Relaxed structures: GaAlAs2

One point defect at a time was put into GaAlAs2: Al vacancy (site 2 of 3); Al vacancy (site 3 of 3). The perfect cell has 24 atoms. Its lattice was held, and the atoms relaxed.

GaAlAs2 (P1), relaxed in PBE (VASP):
24
Lattice="-2.3435 -4.0626 6.6261 -2.3428 4.0603 6.6277 -8.2017 -2.0287 -6.622" pbc="T T T"
Al -8.198 -2.028 -6.619
Al -9.372 -4.06 -3.305
Al -9.372 0.002 -3.304
As -8.992 -2.029 -1.929
Ga -6.643 -2.029 -1.098
As -2.341 0.001 -0.814
Al -10.541 -2.03 0.008
As -6.242 0.001 0.284
Al -3.905 0 1.113
As -10.165 -4.061 1.384
As -10.165 0.001 1.385
Ga -7.814 -4.061 2.211
Ga -7.814 0.001 2.212
As -3.511 -2.031 2.484
As -7.421 -2.03 3.595
As -7.421 2.031 3.596
Ga -5.077 -2.03 4.423
Ga -5.077 2.032 4.424
As -11.335 -2.03 4.697
Ga -8.986 -2.03 5.528
As -4.684 0 5.813
As -8.585 0 6.911
Al -6.248 -0.001 7.74
As -5.854 -2.032 9.111

GaAlAs2 (P1), relaxed in LDA (GPAW):
24
Lattice="-2.3001 -3.9875 6.5035 -2.2994 3.9853 6.5051 -8.0498 -1.9912 -6.4995" pbc="T T T"
Al -9.197 -3.985 -3.242
Al -9.197 0.002 -3.241
As -8.82 -1.992 -1.893
Ga -6.519 -1.991 -1.078
As -2.299 0.001 -0.804
Al -10.344 -1.992 0.007
Al -10.344 1.994 0.008
As -6.131 0.001 0.278
Al -3.836 0 1.091
As -9.974 -3.986 1.36
As -9.973 0.001 1.36
Ga -7.67 -3.985 2.172
Ga -7.669 0.001 2.173
As -3.448 -1.994 2.44
As -3.448 1.992 2.441
As -7.284 -1.992 3.529
As -7.284 1.994 3.529
Ga -4.985 -1.993 4.339
Ga -4.985 1.993 4.34
As -11.12 -1.993 4.612
Ga -8.819 -1.993 5.427
As -4.599 0 5.701
As -8.431 0 6.782
Al -6.135 -0.001 7.596

A neutral Al vacancy (site 2 of 3) in GaAlAs2 (P1), 24-atom cell, spin-polarized, relaxed in PBE (VASP):
23
Lattice="-2.3435 -4.0626 6.6261 -2.3428 4.0603 6.6277 -8.2017 -2.0287 -6.622" pbc="T T T"
As -9.011 -2.043 -1.929
Ga -6.63 -2.066 -1.071
As -6.256 0.012 0.264
Al -3.911 -0.025 1.1
As -10.148 -4.05 1.368
As -10.171 0.002 1.376
Ga -7.751 -4.05 2.173
Ga -7.808 0.005 2.213
As -3.56 -2.11 2.425
As -3.51 2.016 2.483
Al -11.696 -4.047 3.318
Al -1.218 -2.036 3.281
As -7.421 -2.027 3.595
As -7.426 2.044 3.592
Ga -5.063 -1.993 4.414
Ga -5.074 1.993 4.437
As -11.327 -2.005 4.701
Ga -8.951 -1.969 5.563
As -4.698 -4.058 5.787
As -4.806 -0.013 5.929
Al -2.351 -4.059 6.624
Al -2.405 0.006 6.615
As -8.405 0.022 6.967

A neutral Al vacancy (site 2 of 3) in GaAlAs2 (P1), 24-atom cell, spin-polarized, relaxed in LDA (GPAW):
23
Lattice="-2.3001 -3.9875 6.5035 -2.2994 3.9853 6.5051 -8.0498 -1.9912 -6.4995" pbc="T T T"
As -8.855 -2.013 -1.894
Ga -6.509 -2.036 -1.047
As -6.139 0.01 0.262
Al -3.834 -0.026 1.109
As -9.945 -3.972 1.347
As -9.988 -0.001 1.353
Ga -7.588 -3.973 2.125
Ga -7.67 0.005 2.172
As -3.522 -2.151 2.334
Al -1.22 -2.009 3.213
Al -11.485 -3.964 3.257
As -7.279 -1.991 3.53
As -7.287 2.007 3.528
Ga -4.959 -1.956 4.324
Ga -4.97 1.954 4.347
As -11.098 -1.963 4.625
Ga -8.768 -1.921 5.473
As -4.622 -3.983 5.682
As -4.768 -0.015 5.842
Al -2.309 -3.981 6.501
Al -2.384 0.004 6.493
As -8.166 0.027 6.863
As -5.762 -1.931 8.9

A neutral Al vacancy (site 3 of 3) in GaAlAs2 (P1), 24-atom cell, spin-polarized, relaxed in PBE (VASP):
23
Lattice="-2.3435 -4.0626 6.6261 -2.3428 4.0603 6.6277 -8.2017 -2.0287 -6.622" pbc="T T T"
As -9.026 -2.082 -1.977
Ga -6.697 -2.034 -1.132
Al -10.534 -2.004 0.006
Al -10.544 2.005 0.024
As -6.253 -0.016 0.292
Al -3.879 -0.029 1.139
As -10.169 -4.058 1.364
As -10.254 -0.008 1.476
Ga -7.821 -4.06 2.211
Ga -7.885 0.005 2.196
As -3.376 -2.016 2.53
Al -1.172 2.013 3.301
As -7.408 -2.021 3.583
As -7.424 2.028 3.592
Ga -5.018 -2.02 4.384
Ga -5.067 2.033 4.426
As -11.328 -2.047 4.696
Ga -8.983 -2.022 5.524
As -4.691 -4.049 5.804
As -4.686 0 5.811
As -8.579 0.021 6.915
Al -6.215 0.051 7.768
As -5.866 -2.021 9.095

A neutral Al vacancy (site 3 of 3) in GaAlAs2 (P1), 24-atom cell, spin-polarized, relaxed in LDA (GPAW):
23
Lattice="-2.3001 -3.9875 6.5035 -2.2994 3.9853 6.5051 -8.0498 -1.9912 -6.4995" pbc="T T T"
Al -9.19 -0.02 -3.235
As -8.877 -2.13 -1.996
Ga -6.595 -2.008 -1.125
Al -10.318 -1.96 -0.003
Al -10.333 1.962 0.021
As -6.165 -0.022 0.276
Al -3.817 -0.037 1.122
As -9.982 -3.981 1.344
As -10.11 -0.011 1.495
Ga -7.677 -3.982 2.171
Ga -7.759 0.004 2.156
As -3.244 -1.971 2.515
As -7.262 -1.98 3.52
As -7.29 1.989 3.524
Ga -4.912 -1.98 4.302
Ga -4.976 1.996 4.344
As -11.127 -1.936 4.566
Ga -8.824 -1.974 5.419
As -4.604 -3.973 5.697
As -4.593 0.002 5.704
As -8.413 0.027 6.792
Al -6.085 0.063 7.638
As -5.755 -1.985 8.931
